Relaxed structures from a DFT study of As on Dy's site in Dy2O3 (Ia-3)

They can include metastable forms and reference structures, such as a clean host or a free molecule. Learned potentials proposed many of the starting structures, and made any amorphous part.

A periodic cell (AsDy31O48, charge +2), relaxed in r2SCAN:
80
Lattice="0 0 -10.5989 0 10.5989 0 10.5989 0 0" pbc="T T T"
Dy 7.968 2.258 -10.569
Dy 2.646 2.98 -10.541
O 9.331 9.372 -9.849
O 3.841 1.38 -9.561
O 6.827 3.913 -9.563
O 1.492 6.736 -9.565
O 9.849 1.266 -9.374
O 6.352 6.824 -9.25
O 1.225 9.849 -9.337
O 1.041 3.843 -9.22
O 4.155 9.107 -9.239
O 6.735 1.035 -9.108
O 3.918 4.245 -9.104
O 9.236 6.444 -9.108
Dy 5.325 2.66 -8.289
Dy 0.033 7.97 -8.342
Dy 2.979 0.06 -7.954
Dy 7.617 5.324 -7.955
Dy 8.338 10.564 -7.972
Dy 2.312 5.327 -7.94
Dy 0.06 2.647 -7.621
Dy 5.274 7.95 -7.621
O 1.381 1.041 -6.758
O 9.247 4.245 -6.828
O 3.915 6.36 -6.783
O 6.683 9.56 -6.832
O 4.244 1.496 -6.683
O 6.359 3.817 -6.686
O 1.038 6.829 -6.687
O 9.561 9.105 -6.737
O 9.106 1.362 -6.448
O 1.496 3.919 -6.356
O 6.779 6.681 -6.363
O 3.773 9.247 -6.356
Dy 5.297 -0.001 -5.302
Dy 10.598 0 -5.302
Dy 2.661 2.313 -5.275
Dy 7.95 2.98 -5.327
Dy 5.298 5.299 -5.302
Dy 10.597 5.298 -5.302
Dy 2.647 7.618 -5.276
Dy 7.936 8.285 -5.33
O 6.823 1.35 -4.248
O 3.816 3.917 -4.241
O 9.102 6.681 -4.247
O 1.49 9.236 -4.158
O 1.036 1.494 -3.866
O 9.559 3.769 -3.916
O 4.238 6.78 -3.919
O 6.353 9.102 -3.921
O 3.913 1.039 -3.771
O 6.681 4.239 -3.822
O 1.349 6.353 -3.776
O 9.216 9.557 -3.846
Dy 5.324 2.648 -2.984
Dy 10.538 7.951 -2.981
Dy 8.284 5.27 -2.664
Dy 2.257 0.031 -2.633
Dy 2.979 5.275 -2.649
Dy 7.617 10.539 -2.65
Dy 10.563 2.628 -2.262
Dy 5.27 7.938 -2.315
O 1.361 4.153 -1.495
O 6.679 6.354 -1.499
O 3.862 9.563 -1.496
O 6.441 1.493 -1.366
O 4.243 3.773 -1.354
O 9.555 6.755 -1.384
O 9.371 0.752 -1.268
O 0.75 9.334 -1.228
O 9.104 3.863 -1.038
O 3.769 6.686 -1.04
O 6.756 9.217 -1.044
O 1.264 1.225 -0.753
Dy 7.95 7.619 -0.062
Dy 5.299 -0.001 -0.003
As 10.596 0 -0.002
Dy -0.001 5.299 -0.003
Dy 5.298 5.299 -0.004
Dy 2.628 8.34 -0.036

A periodic cell (AsDy31O48), relaxed in r2SCAN:
80
Lattice="0 0 -10.5989 0 10.5989 0 10.5989 0 0" pbc="T T T"
Dy 0.012 5.291 -10.588
Dy 7.95 7.609 -10.576
Dy 2.662 2.987 -10.546
O 3.815 1.359 -9.556
O 6.793 3.908 -9.569
O 1.502 6.731 -9.547
O 8.986 9.106 -9.396
O 1.328 9.735 -9.342
O 1.075 3.826 -9.206
O 6.334 6.768 -9.226
O 4.211 9.073 -9.217
O 6.657 1.009 -9.12
O 9.44 1.641 -9.134
O 3.924 4.242 -9.108
O 9.257 6.304 -9.083
Dy 5.33 2.633 -8.31
Dy 10.552 7.971 -8.322
Dy 8.333 0.028 -7.985
Dy 7.619 5.269 -7.958
Dy 3.004 0.033 -7.946
Dy 2.313 5.321 -7.94
Dy 10.589 2.65 -7.604
Dy 5.324 7.942 -7.604
O 1.384 1.025 -6.789
O 9.232 4.263 -6.767
O 3.944 6.342 -6.788
O 6.687 9.555 -6.801
O 4.25 1.48 -6.696
O 6.357 3.78 -6.672
O 1.055 6.821 -6.675
O 9.621 9.12 -6.642
O 3.794 9.225 -6.355
O 9.142 1.378 -6.279
O 1.523 3.949 -6.327
O 6.817 6.66 -6.35
Dy 10.597 0.013 -5.272
Dy 2.666 2.316 -5.311
Dy 7.971 2.988 -5.28
Dy 0.011 5.314 -5.309
Dy 5.32 5.29 -5.303
Dy 2.664 7.601 -5.29
Dy 7.969 8.302 -5.325
Dy 5.324 10.588 -5.32
O 6.78 1.369 -4.273
O 3.826 3.913 -4.258
O 9.122 6.69 -4.239
O 1.525 9.217 -4.197
O 6.342 9.077 -3.957
O 1.105 1.503 -3.883
O 9.579 3.83 -3.92
O 4.258 6.767 -3.927
O 3.946 1.039 -3.816
O 6.69 4.255 -3.795
O 1.376 6.343 -3.78
O 9.231 9.535 -3.801
Dy 5.322 2.64 -2.99
Dy 10.572 7.94 -2.998
Dy 2.366 0 -2.702
Dy 7.605 0.006 -2.656
Dy 2.996 5.262 -2.653
Dy 8.302 5.306 -2.639
Dy 10.564 2.658 -2.325
Dy 5.325 7.926 -2.331
O 9.122 1.217 -1.697
O 1.403 4.194 -1.464
O 6.673 6.326 -1.506
O 3.921 9.518 -1.513
O 6.291 1.455 -1.376
O 4.245 3.773 -1.366
O 9.584 6.818 -1.357
O 1.02 9.194 -1.311
O 3.812 6.645 -1.057
O 6.79 9.202 -1.055
O 9.12 3.975 -1.027
O 1.447 1.182 -0.881
As 0.331 10.47 -0.142
Dy 7.999 2.278 -0.028
Dy 5.324 5.267 -0.01
Dy 2.727 8.249 -0.018
Dy 5.325 10.584 -0.003

A periodic cell (AsDy31O48, charge -2), relaxed in r2SCAN:
80
Lattice="0 0 -10.5989 0 10.5989 0 10.5989 0 0" pbc="T T T"
Dy 7.941 7.612 -10.58
Dy 5.33 10.588 -10.594
Dy 2.607 2.968 -10.523
As 0.564 0.568 -10.032
O 3.896 1.396 -9.572
O 6.796 3.921 -9.571
O 1.49 6.686 -9.546
O 8.865 9.069 -9.309
O 9.476 1.571 -9.198
O 1.027 3.896 -9.204
O 6.316 6.772 -9.227
O 4.276 9.135 -9.211
O 6.688 1.054 -9.108
O 3.927 4.259 -9.08
O 9.221 6.288 -9.114
O 1.407 9.467 -9.02
Dy 5.327 2.649 -8.303
Dy 10.532 7.972 -8.303
Dy 2.968 0.075 -7.992
Dy 7.612 5.282 -7.962
Dy 2.296 5.328 -7.95
Dy 8.267 10.595 -7.946
Dy 0.077 2.607 -7.631
Dy 5.301 7.969 -7.612
O 9.234 4.244 -6.806
O 3.934 6.356 -6.796
O 6.661 9.564 -6.777
O 1.396 1.028 -6.702
O 4.26 1.52 -6.671
O 6.354 3.803 -6.665
O 1.028 6.795 -6.678
O 9.569 9.105 -6.614
O 3.794 9.235 -6.354
O 9.134 1.388 -6.326
O 1.519 3.927 -6.34
O 6.798 6.669 -6.35
Dy 10.588 0.005 -5.27
Dy 2.649 2.296 -5.271
Dy 7.968 2.987 -5.299
Dy 5.301 5.302 -5.298
Dy 10.591 5.298 -5.323
Dy 2.637 7.613 -5.318
Dy 7.951 8.291 -5.292
Dy 5.276 10.591 -5.301
O 6.773 1.373 -4.283
O 9.084 6.651 -4.279
O 1.486 9.223 -4.31
O 3.803 3.935 -4.244
O 1.053 1.491 -3.912
O 9.562 3.822 -3.939
O 4.249 6.799 -3.931
O 6.321 9.085 -3.948
O 3.921 1.029 -3.803
O 6.668 4.25 -3.801
O 1.372 6.317 -3.827
O 9.215 9.534 -3.786
Dy 5.281 2.638 -2.986
Dy 0.019 7.942 -2.987
Dy 7.612 0.019 -2.658
Dy 2.986 5.302 -2.63
Dy 8.29 5.307 -2.648
Dy 2.293 10.533 -2.626
Dy 10.595 2.654 -2.333
Dy 5.306 7.952 -2.308
O 9.07 1.289 -1.732
O 1.387 4.274 -1.465
O 6.65 6.321 -1.515
O 1.29 8.866 -1.529
O 3.984 9.57 -1.494
O 6.289 1.487 -1.377
O 4.244 3.794 -1.365
O 9.533 6.813 -1.384
O 1.568 1.405 -1.125
O 6.813 9.215 -1.065
O 9.104 3.985 -1.031
O 3.822 6.661 -1.036
Dy 7.972 2.295 -0.067
Dy 0.004 5.33 -0.011
Dy 5.297 5.277 -0.008
Dy 2.652 8.267 -0.002

A periodic cell (AsDy31O48, charge -1, atomic moments summing to 0.6 μB), relaxed in r2SCAN:
80
Lattice="0 0 -10.5989 0 10.5989 0 10.5989 0 0" pbc="T T T"
Dy 2.647 3.001 -10.568
Dy 7.958 7.627 -10.581
Dy 5.317 10.592 -10.594
As 0.37 0.374 -10.227
O 3.832 1.384 -9.557
O 6.796 3.924 -9.563
O 1.495 6.684 -9.543
O 8.94 9.116 -9.356
O 9.542 1.514 -9.233
O 1.042 3.832 -9.215
O 6.335 6.785 -9.226
O 4.263 9.122 -9.208
O 6.686 1.057 -9.103
O 3.928 4.26 -9.097
O 9.231 6.3 -9.104
O 1.37 9.536 -9.081
Dy 5.318 2.651 -8.298
Dy 10.546 7.963 -8.301
Dy 3.001 0.03 -7.952
Dy 7.61 5.29 -7.958
Dy 2.301 5.318 -7.948
Dy 8.269 10.585 -7.939
Dy 0.031 2.648 -7.597
Dy 5.306 7.956 -7.608
O 1.384 1.043 -6.767
O 9.232 4.25 -6.796
O 3.932 6.348 -6.796
O 6.666 9.557 -6.778
O 4.26 1.502 -6.671
O 6.347 3.803 -6.667
O 1.036 6.796 -6.674
O 9.571 9.103 -6.623
O 9.122 1.391 -6.338
O 1.501 3.928 -6.339
O 6.801 6.67 -6.346
O 3.803 9.232 -6.349
Dy 10.592 0.005 -5.282
Dy 2.651 2.301 -5.28
Dy 7.955 2.991 -5.293
Dy 5.304 5.305 -5.294
Dy 10.592 5.312 -5.304
Dy 2.641 7.611 -5.309
Dy 7.956 8.291 -5.286
Dy 5.295 10.593 -5.287
O 6.785 1.374 -4.265
O 3.802 3.933 -4.252
O 9.093 6.663 -4.262
O 1.496 9.232 -4.299
O 1.056 1.496 -3.914
O 9.556 3.821 -3.934
O 4.252 6.802 -3.93
O 6.337 9.093 -3.936
O 3.924 1.036 -3.802
O 6.669 4.253 -3.798
O 1.373 6.335 -3.814
O 9.226 9.55 -3.79
Dy 5.289 2.642 -2.989
Dy 0.018 7.958 -2.973
Dy 7.626 0.018 -2.641
Dy 2.991 5.307 -2.643
Dy 8.29 5.314 -2.643
Dy 2.296 10.546 -2.635
Dy 10.584 2.66 -2.33
Dy 5.312 7.957 -2.308
O 9.116 1.242 -1.659
O 1.391 4.262 -1.477
O 6.663 6.338 -1.506
O 1.242 8.941 -1.483
O 3.975 9.572 -1.496
O 6.3 1.497 -1.368
O 4.25 3.803 -1.368
O 9.549 6.809 -1.373
O 1.511 1.369 -1.059
O 9.102 3.976 -1.028
O 3.82 6.666 -1.042
O 6.809 9.226 -1.05
Dy 7.963 2.297 -0.053
Dy 0.004 5.317 -0.007
Dy 5.312 5.295 -0.006
Dy 2.659 8.269 -0.013

A periodic cell (AsDy31O48, charge +1, atomic moments summing to 0.9 μB), relaxed in r2SCAN:
80
Lattice="0 0 -10.5989 0 10.5989 0 10.5989 0 0" pbc="T T T"
Dy 2.645 2.983 -10.564
As 10.57 0.055 -10.541
O 9.195 9.31 -9.69
O 3.832 1.383 -9.561
O 6.813 3.921 -9.566
O 1.493 6.719 -9.561
O 9.796 1.318 -9.354
O 6.349 6.813 -9.251
O 1.253 9.768 -9.26
O 1.038 3.83 -9.228
O 4.199 9.121 -9.233
O 6.73 1.052 -9.107
O 3.917 4.249 -9.111
O 9.234 6.399 -9.116
Dy 5.316 2.658 -8.295
Dy 0.011 7.974 -8.342
Dy 2.986 0.042 -7.962
Dy 2.306 5.321 -7.951
Dy 7.614 5.318 -7.961
Dy 8.311 10.561 -7.959
Dy 0.054 2.65 -7.612
Dy 5.281 7.952 -7.627
O 1.382 1.045 -6.77
O 9.239 4.242 -6.828
O 3.919 6.351 -6.8
O 6.677 9.555 -6.822
O 4.248 1.496 -6.681
O 6.354 3.813 -6.687
O 1.034 6.815 -6.694
O 9.557 9.099 -6.709
O 9.106 1.372 -6.43
O 1.494 3.917 -6.359
O 6.782 6.677 -6.365
O 3.787 9.237 -6.363
Dy 2.654 2.301 -5.276
Dy 7.95 2.981 -5.323
Dy 5.297 5.3 -5.308
Dy 10.593 5.299 -5.309
Dy 2.643 7.611 -5.3
Dy 7.942 8.28 -5.319
Dy 5.291 10.593 -5.298
Dy 10.596 10.597 -5.303
O 6.811 1.356 -4.258
O 3.809 3.92 -4.253
O 9.088 6.657 -4.269
O 1.491 9.236 -4.25
O 1.037 1.486 -3.877
O 9.556 3.773 -3.926
O 4.243 6.787 -3.931
O 6.349 9.096 -3.932
O 3.916 1.035 -3.788
O 6.674 4.24 -3.824
O 1.361 6.337 -3.807
O 9.22 9.554 -3.831
Dy 5.308 2.644 -2.993
Dy 10.582 7.948 -2.995
Dy 2.982 5.285 -2.656
Dy 8.285 5.279 -2.666
Dy 7.616 10.561 -2.652
Dy 2.253 10.582 -2.624
Dy 10.568 2.625 -2.274
Dy 5.282 7.944 -2.318
O 1.367 4.186 -1.5
O 6.672 6.346 -1.509
O 3.919 9.576 -1.503
O 9.282 0.91 -1.371
O 6.395 1.501 -1.371
O 4.243 3.782 -1.367
O 9.547 6.766 -1.394
O 1.021 9.098 -1.39
O 3.786 6.676 -1.051
O 6.774 9.221 -1.052
O 9.102 3.893 -1.038
O 1.326 1.264 -0.835
Dy 7.953 2.275 -0.001
Dy 0.003 5.309 -0.016
Dy 5.297 5.3 -0.012
Dy 7.953 7.615 -0.049
Dy 2.629 8.321 -0.05
Dy 5.3 10.592 -0.004

A periodic cell (AsDy31O48, charge +2), relaxed in r2SCAN:
80
Lattice="0 0 -10.5989 0 10.5989 0 10.5989 0 0" pbc="T T T"
Dy 0.032 0.069 -10.593
Dy 2.592 2.998 -10.592
Dy 7.965 7.631 -10.587
Dy 2.69 8.325 -10.571
O 6.779 3.933 -9.544
O 1.501 6.728 -9.538
O 9.201 9.249 -9.546
O 3.46 1.216 -9.271
O 9.546 1.509 -9.226
O 1.025 3.839 -9.237
O 6.294 6.849 -9.234
O 6.644 1.06 -9.108
O 3.916 4.203 -9.104
O 9.22 6.379 -9.076
O 4.191 9.336 -9.085
O 1.628 9.715 -8.902
Dy 5.289 2.642 -8.268
Dy 0.023 7.946 -8.265
As 2.97 0.001 -7.952
Dy 8.299 0 -7.951
Dy 2.309 5.299 -7.952
Dy 7.607 5.299 -7.952
Dy 0.023 2.652 -7.639
Dy 5.287 7.957 -7.634
O 1.627 0.883 -6.998
O 4.194 1.269 -6.815
O 9.22 4.222 -6.827
O 3.915 6.394 -6.798
O 6.644 9.537 -6.796
O 6.296 3.752 -6.669
O 1.026 6.76 -6.666
O 9.547 9.09 -6.677
O 3.461 9.386 -6.63
O 9.202 1.35 -6.355
O 1.501 3.87 -6.367
O 6.779 6.666 -6.361
Dy 2.69 2.274 -5.332
Dy 7.965 2.968 -5.316
Dy 5.293 5.311 -5.298
Dy 10.592 5.271 -5.298
Dy 2.593 7.601 -5.311
Dy 7.953 8.267 -5.303
Dy 0.033 10.529 -5.31
Dy 5.328 10.593 -5.299
O 6.782 1.341 -4.298
O 3.801 3.909 -4.275
O 9.118 6.67 -4.248
O 1.516 9.209 -4.214
O 1.071 1.492 -4.015
O 9.54 3.788 -3.94
O 4.237 6.82 -3.942
O 6.342 9.1 -3.93
O 3.944 1.03 -3.841
O 6.672 4.243 -3.822
O 1.376 6.34 -3.824
O 9.255 9.562 -3.821
Dy 5.297 2.657 -2.998
Dy 0.007 7.941 -2.961
Dy 2.331 0 -2.652
Dy 7.626 0 -2.653
Dy 2.99 5.3 -2.652
Dy 8.28 5.299 -2.652
Dy 0.007 2.658 -2.343
Dy 5.297 7.942 -2.307
O 9.256 1.035 -1.482
O 1.375 4.258 -1.482
O 6.672 6.357 -1.483
O 3.944 9.568 -1.463
O 6.342 1.499 -1.375
O 4.237 3.779 -1.361
O 9.539 6.811 -1.364
O 1.072 9.105 -1.288
O 1.515 1.39 -1.09
O 9.118 3.929 -1.056
O 3.801 6.691 -1.029
O 6.782 9.258 -1.006
Dy 5.328 0.006 -0.007
Dy 7.952 2.332 -0.001
Dy 5.292 5.289 -0.005
Dy 10.591 5.328 -0.007

A periodic cell (AsDy31O48), relaxed in r2SCAN:
80
Lattice="0 0 -10.5989 0 10.5989 0 10.5989 0 0" pbc="T T T"
Dy 0.013 0.035 -10.58
Dy 5.294 0.002 -10.58
Dy 7.947 2.298 -10.589
Dy 2.703 8.275 -10.579
O 4.027 1.573 -9.854
O 6.793 3.924 -9.574
O 1.486 6.685 -9.534
O 9.16 9.22 -9.53
O 4.356 8.987 -9.353
O 9.572 1.484 -9.201
O 1.04 3.8 -9.219
O 6.37 6.79 -9.216
O 6.716 1.026 -9.093
O 3.922 4.313 -9.1
O 9.234 6.335 -9.1
O 1.474 9.565 -8.846
Dy 5.266 2.612 -8.327
Dy 10.577 7.901 -8.243
Dy 7.598 5.287 -7.96
Dy 2.304 5.29 -7.947
Dy 8.297 10.585 -7.933
As 2.737 10.529 -7.84
Dy 5.272 7.965 -7.676
Dy 0.013 2.643 -7.609
O 1.474 0.834 -6.825
O 9.246 4.229 -6.819
O 3.899 6.403 -6.793
O 6.609 9.553 -6.801
O 6.368 3.837 -6.691
O 4.336 1.65 -6.561
O 1.016 6.753 -6.65
O 9.527 9.072 -6.641
O 3.458 9.37 -6.551
O 6.777 6.676 -6.358
O 9.161 1.355 -6.332
O 1.487 3.87 -6.349
Dy 5.27 0.068 -5.336
Dy 2.692 2.312 -5.278
Dy 7.934 2.985 -5.327
Dy 5.292 5.301 -5.328
Dy 10.582 5.271 -5.283
Dy 2.592 7.601 -5.298
Dy 7.903 8.271 -5.29
Dy 10.58 10.545 -5.245
O 6.775 1.363 -4.304
O 3.793 3.943 -4.259
O 9.094 6.661 -4.243
O 1.489 9.211 -4.204
O 4.24 6.832 -3.956
O 6.307 9.127 -3.951
O 1.031 1.48 -3.944
O 9.533 3.782 -3.93
O 3.92 1.043 -3.775
O 6.668 4.258 -3.826
O 1.36 6.351 -3.821
O 9.221 9.53 -3.788
Dy 5.308 2.659 -2.986
Dy 10.59 7.936 -2.955
Dy 7.597 0.004 -2.656
Dy 2.998 5.323 -2.661
Dy 2.31 0.001 -2.616
Dy 8.278 5.282 -2.643
Dy 0 2.646 -2.307
Dy 5.302 7.966 -2.313
O 9.257 1.006 -1.468
O 1.359 4.28 -1.537
O 6.678 6.352 -1.498
O 3.923 9.546 -1.517
O 6.402 1.509 -1.411
O 4.27 3.867 -1.417
O 9.548 6.779 -1.363
O 1.04 9.104 -1.295
O 3.8 6.683 -1.054
O 6.839 9.218 -1.085
O 1.489 1.388 -1.035
O 9.111 3.911 -1.044
Dy 2.683 3.032 -0.031
Dy 0 5.29 0
Dy 5.309 5.308 -0.004
Dy 7.956 7.617 -0.002

A periodic cell (AsDy31O48, charge +1, atomic moments summing to 0.9 μB), relaxed in r2SCAN:
80
Lattice="0 0 -10.5989 0 10.5989 0 10.5989 0 0" pbc="T T T"
Dy 5.302 5.281 -10.586
Dy 7.949 7.612 -10.584
Dy 5.296 10.551 -10.585
O 9.182 9.238 -9.552
O 6.788 3.925 -9.545
O 1.49 6.716 -9.545
O 3.458 1.202 -9.286
O 4.26 9.079 -9.26
O 9.538 1.512 -9.241
O 1.025 3.832 -9.245
O 6.335 6.797 -9.222
O 6.621 1.042 -9.1
O 3.908 4.182 -9.106
O 9.235 6.372 -9.078
O 1.553 9.732 -8.987
Dy 0.011 7.934 -8.275
Dy 5.29 2.64 -8.222
As 2.814 0.032 -8.045
Dy 8.3 0.003 -7.953
Dy 2.311 5.296 -7.952
Dy 7.6 5.307 -7.947
Dy 10.596 2.676 -7.646
Dy 5.266 7.972 -7.612
O 1.583 0.941 -7.037
O 9.235 4.242 -6.818
O 3.921 6.331 -6.799
O 6.675 9.556 -6.805
O 6.359 3.805 -6.677
O 1.035 6.774 -6.672
O 9.556 9.098 -6.688
O 4.322 1.567 -6.59
O 9.199 1.363 -6.361
O 1.491 3.883 -6.371
O 6.787 6.677 -6.345
O 3.744 9.232 -6.346
Dy 5.278 0.004 -5.331
Dy 2.708 2.316 -5.304
Dy 7.962 2.973 -5.308
Dy 5.312 5.304 -5.298
Dy 10.596 5.287 -5.299
Dy 2.641 7.588 -5.297
Dy 7.939 8.287 -5.305
Dy 0.018 10.536 -5.302
O 6.809 1.364 -4.259
O 3.808 3.923 -4.251
O 9.112 6.676 -4.254
O 1.494 9.202 -4.234
O 1.047 1.481 -4.003
O 9.548 3.801 -3.937
O 4.252 6.788 -3.922
O 6.357 9.097 -3.92
O 3.932 1.039 -3.791
O 6.68 4.241 -3.812
O 1.368 6.327 -3.795
O 9.248 9.575 -3.823
Dy 5.303 2.638 -2.991
Dy 10.596 7.941 -2.978
Dy 8.28 5.303 -2.656
Dy 2.32 10.594 -2.666
Dy 7.594 10.595 -2.658
Dy 2.994 5.285 -2.649
Dy 10.596 2.653 -2.342
Dy 5.307 7.938 -2.316
O 9.232 1.042 -1.5
O 1.37 4.247 -1.481
O 6.671 6.343 -1.483
O 3.929 9.553 -1.5
O 6.321 1.48 -1.359
O 4.239 3.769 -1.351
O 9.538 6.802 -1.367
O 1.042 9.105 -1.321
O 1.5 1.378 -1.08
O 9.105 3.922 -1.057
O 3.805 6.66 -1.042
O 6.778 9.238 -1.001
Dy 10.589 0.053 -0.034
Dy 7.923 2.322 -0.002
Dy 2.592 2.998 -0.008
Dy 10.58 5.317 -0.009
Dy 2.693 8.277 -0.018

A periodic cell (AsDy31O48), relaxed in r2SCAN:
80
Lattice="0 0 -10.5989 0 10.5989 0 10.5989 0 0" pbc="T T T"
Dy 7.948 7.614 -10.586
Dy 5.339 10.595 -10.579
As 0.088 0.088 -10.511
Dy 2.651 2.997 -10.545
O 6.812 3.921 -9.564
O 3.835 1.386 -9.547
O 1.496 6.752 -9.521
O 9.823 1.314 -9.37
O 8.928 9.101 -9.341
O 1.229 9.825 -9.284
O 1.051 3.836 -9.214
O 6.326 6.782 -9.225
O 4.219 9.136 -9.195
O 6.752 1.081 -9.102
O 3.919 4.251 -9.101
O 9.254 6.32 -9.087
Dy 5.332 2.661 -8.29
Dy 10.549 7.987 -8.312
Dy 7.613 5.3 -7.953
Dy 2.998 0.053 -7.945
Dy 2.307 5.334 -7.939
Dy 8.287 10.567 -7.92
Dy 0.054 2.652 -7.601
Dy 5.3 7.956 -7.604
O 1.387 1.05 -6.761
O 9.236 4.239 -6.812
O 3.932 6.35 -6.786
O 6.67 9.561 -6.78
O 4.251 1.498 -6.678
O 6.348 3.812 -6.666
O 1.036 6.815 -6.679
O 9.594 9.118 -6.613
O 9.137 1.403 -6.38
O 3.79 9.236 -6.358
O 1.497 3.92 -6.349
O 6.8 6.68 -6.347
Dy 10.594 0.021 -5.259
Dy 2.661 2.309 -5.265
Dy 7.956 2.994 -5.3
Dy 5.311 5.313 -5.287
Dy 10.591 5.313 -5.313
Dy 2.646 7.614 -5.298
Dy 7.957 8.293 -5.283
Dy 5.287 10.591 -5.284
O 6.784 1.374 -4.272
O 9.097 6.665 -4.262
O 1.51 9.254 -4.279
O 3.813 3.934 -4.249
O 9.56 3.82 -3.928
O 4.25 6.803 -3.917
O 6.339 9.095 -3.934
O 3.922 1.037 -3.783
O 1.081 1.498 -3.847
O 6.681 4.252 -3.799
O 1.374 6.326 -3.816
O 9.23 9.557 -3.786
Dy 5.301 2.647 -2.985
Dy 0.013 7.95 -2.984
Dy 7.615 0.013 -2.649
Dy 2.994 5.3 -2.643
Dy 8.293 5.317 -2.644
Dy 2.288 10.551 -2.612
Dy 10.566 2.68 -2.311
Dy 5.317 7.957 -2.306
O 9.103 1.257 -1.666
O 1.403 4.22 -1.464
O 6.664 6.336 -1.505
O 1.259 8.931 -1.498
O 3.988 9.597 -1.481
O 4.239 3.788 -1.362
O 9.555 6.814 -1.368
O 6.321 1.513 -1.346
O 9.117 3.987 -1.004
O 3.821 6.671 -1.037
O 6.813 9.23 -1.042
O 1.314 1.229 -0.775
Dy 7.987 2.288 -0.047
Dy 0.02 5.34 -0.004
Dy 5.313 5.287 -0.007
Dy 2.68 8.29 -0.032

A periodic cell (AsDy31O48), relaxed in r2SCAN:
80
Lattice="0 0 -10.5989 0 10.5989 0 10.5989 0 0" pbc="T T T"
As 0.12 0.022 -10.552
Dy 0.011 5.313 -10.592
Dy 7.938 7.593 -10.573
Dy 5.333 10.575 -10.576
Dy 2.643 2.974 -10.539
O 6.805 3.895 -9.558
O 3.826 1.364 -9.542
O 1.488 6.737 -9.516
O 9.767 1.332 -9.328
O 8.933 9.077 -9.341
O 1.23 9.8 -9.294
O 1.048 3.822 -9.203
O 6.314 6.759 -9.217
O 4.198 9.107 -9.192
O 6.727 1.049 -9.096
O 3.912 4.233 -9.096
O 9.246 6.296 -9.075
Dy 5.326 2.638 -8.289
Dy 10.538 7.964 -8.305
Dy 2.991 0.03 -7.941
Dy 2.297 5.312 -7.93
Dy 7.605 5.278 -7.946
Dy 8.297 10.558 -7.927
Dy 0.028 2.624 -7.605
Dy 5.293 7.934 -7.598
O 1.375 1.03 -6.759
O 9.226 4.223 -6.796
O 3.923 6.332 -6.775
O 6.669 9.542 -6.782
O 4.241 1.474 -6.678
O 6.34 3.788 -6.659
O 1.031 6.799 -6.667
O 9.594 9.101 -6.61
O 9.128 1.381 -6.353
O 3.778 9.217 -6.351
O 1.489 3.906 -6.337
O 6.791 6.657 -6.339
Dy 10.584 0.006 -5.255
Dy 2.653 2.292 -5.269
Dy 7.949 2.977 -5.288
Dy 5.301 5.288 -5.281
Dy 10.583 5.298 -5.302
Dy 2.637 7.596 -5.283
Dy 7.948 8.276 -5.287
Dy 5.286 10.572 -5.285
O 6.775 1.353 -4.269
O 1.5 9.234 -4.25
O 3.806 3.911 -4.24
O 9.095 6.66 -4.243
O 9.554 3.807 -3.919
O 4.242 6.778 -3.911
O 6.332 9.071 -3.934
O 3.917 1.02 -3.782
O 1.076 1.484 -3.844
O 6.674 4.234 -3.788
O 1.361 6.317 -3.791
O 9.214 9.542 -3.778
Dy 5.298 2.623 -2.977
Dy 10.596 7.941 -2.967
Dy 2.984 5.275 -2.634
Dy 8.288 5.298 -2.632
Dy 2.29 10.548 -2.618
Dy 7.605 10.592 -2.649
Dy 10.557 2.665 -2.306
Dy 5.307 7.934 -2.301
O 9.101 1.235 -1.676
O 1.397 4.19 -1.454
O 6.654 6.316 -1.498
O 3.963 9.566 -1.476
O 4.23 3.762 -1.354
O 9.549 6.8 -1.356
O 1.179 9.008 -1.43
O 6.312 1.482 -1.341
O 9.109 3.966 -0.999
O 3.809 6.65 -1.034
O 6.803 9.206 -1.036
O 1.315 1.198 -0.778
Dy 7.997 2.257 -0.033
Dy 5.305 5.264 0
Dy 2.668 8.277 -0.03

A periodic cell (AsDy31O48, charge -1, atomic moments summing to 0.6 μB), relaxed in r2SCAN:
80
Lattice="0 0 -10.5989 0 10.5989 0 10.5989 0 0" pbc="T T T"
Dy 2.659 8.306 -10.542
O 3.796 1.387 -9.561
O 6.785 3.947 -9.576
O 1.515 6.636 -9.567
O 9.201 9.237 -9.617
O 9.368 1.664 -9.152
O 1.056 3.805 -9.238
O 6.355 6.813 -9.241
O 4.304 9.114 -9.236
O 6.642 1.028 -9.128
O 3.947 4.272 -9.105
O 9.216 6.364 -9.127
O 1.486 9.374 -8.956
Dy 5.305 2.65 -8.314
Dy 0.043 7.936 -8.269
Dy 2.977 0.001 -7.972
Dy 8.332 0.065 -7.997
Dy 2.322 5.29 -7.964
Dy 7.615 5.301 -7.972
Dy 10.585 2.652 -7.65
Dy 5.314 7.971 -7.616
O 1.373 1.061 -6.824
O 9.232 4.276 -6.802
O 3.936 6.359 -6.808
O 6.688 9.581 -6.825
O 4.267 1.521 -6.682
O 6.353 3.809 -6.683
O 1.062 6.789 -6.667
O 9.547 9.117 -6.713
O 1.507 3.945 -6.351
O 6.803 6.677 -6.362
O 9.099 1.373 -6.328
O 3.815 9.239 -6.345
Dy 0.009 0.011 -5.329
Dy 5.311 0.019 -5.328
Dy 2.646 2.319 -5.33
Dy 7.963 3.003 -5.299
Dy 0.012 5.301 -5.308
Dy 5.302 5.307 -5.316
Dy 2.654 7.623 -5.309
Dy 7.946 8.316 -5.337
O 6.785 1.388 -4.276
O 3.798 3.944 -4.271
O 9.107 6.696 -4.274
O 1.477 9.222 -4.251
O 1.033 1.507 -3.997
O 6.337 9.106 -3.951
O 9.567 3.833 -3.944
O 4.26 6.809 -3.941
O 9.217 9.562 -3.851
O 3.928 1.048 -3.834
O 6.67 4.265 -3.815
O 1.374 6.361 -3.813
Dy 5.288 2.655 -3.007
Dy 10.569 7.958 -3.021
Dy 2.331 0.035 -2.667
Dy 7.61 0.015 -2.665
Dy 2.997 5.323 -2.651
Dy 8.302 5.3 -2.67
Dy 0.049 2.658 -2.321
Dy 5.291 7.966 -2.317
O 9.142 1.225 -1.662
O 1.382 4.329 -1.495
O 6.682 6.361 -1.513
O 3.904 9.545 -1.505
O 6.298 1.489 -1.402
O 4.27 3.834 -1.388
O 9.555 6.798 -1.398
O 1.663 1.5 -1.261
O 1.017 9.082 -1.309
O 9.11 3.98 -1.055
O 3.813 6.69 -1.047
O 6.784 9.234 -1.049
As 10.282 10.196 -0.347
Dy 5.285 0.024 -0.02
Dy 7.96 2.341 -0.041
Dy 2.642 2.988 -0.033
Dy 0.007 5.303 -0.006
Dy 5.295 5.313 -0.009
Dy 7.949 7.603 -0.044
